Crystal record: Mg6LuHf (P-6m2)

This crystal was modelled from Mg6LuSc (P-6m2; itself made from Mg3Sc by substitution) by replacing Sc by Hf.

How was it computed?
The geometry is from PBEsol (VASP, 500 eV cutoff) under symmetry constraints. Single-point runs followed with r2SCAN+rVV10 (VASP). Values from the machine-learned potential PET-OMAD-S follow a separate relaxation.

Computing times, on virtual CPUs of a shared server
Method | k-points | One run
PBEsol (VASP) | 7×7×8 | 82 s on 2 CPUs
r2SCAN+rVV10 (VASP) | 7×7×8 | 5 min on 2 CPUs
PET-OMAD-S | n/a | under 1 s on 1 CPU
One run is the wall time to compute the 8-atom cell from scratch, at fixed geometry with those k-points, plus any analysis of its bands, orbitals and charges, which differs between methods.

The density of states is a broadened average over interpolated bands, and can be 20% or more from the value at the Fermi level itself.

What does the calculation predict?
Property | PBEsol | PET-OMAD-S | r2SCAN+rVV10
Formation energy (eV/atom) | 0.076 | 0.081 | n/a
Volume per atom (Å³) | 22.31 | 22.26 | n/a
Bulk modulus (GPa) | n/a | 48 | n/a
Density of states at E_F (states/eV per atom) | 0.63 | n/a | 0.56

It has no band gap in PBEsol, and the states at the Fermi level are mainly Hf d and Lu d.

What is known of its stability?
At 0 K, PET-OMAD-S finds no imaginary vibration in a supercell of 64 atoms. In PBEsol it is unstable against its elements.

Where are the atoms?
data_Mg6LuHf
_symmetry_space_group_name_H-M 'P-6m2'
_symmetry_Int_Tables_number 187
_cell_length_a 6.377
_cell_length_b 6.377
_cell_length_c 5.069
_cell_angle_alpha 90
_cell_angle_beta 90
_cell_angle_gamma 120
loop_
_atom_site_label
_atom_site_fract_x
_atom_site_fract_y
_atom_site_fract_z
Mg1 0.17 0.34 0
Mg2 0.3291 0.1646 0.5
Hf1 0.3333 0.6667 0.5
Lu1 0.6667 0.3333 0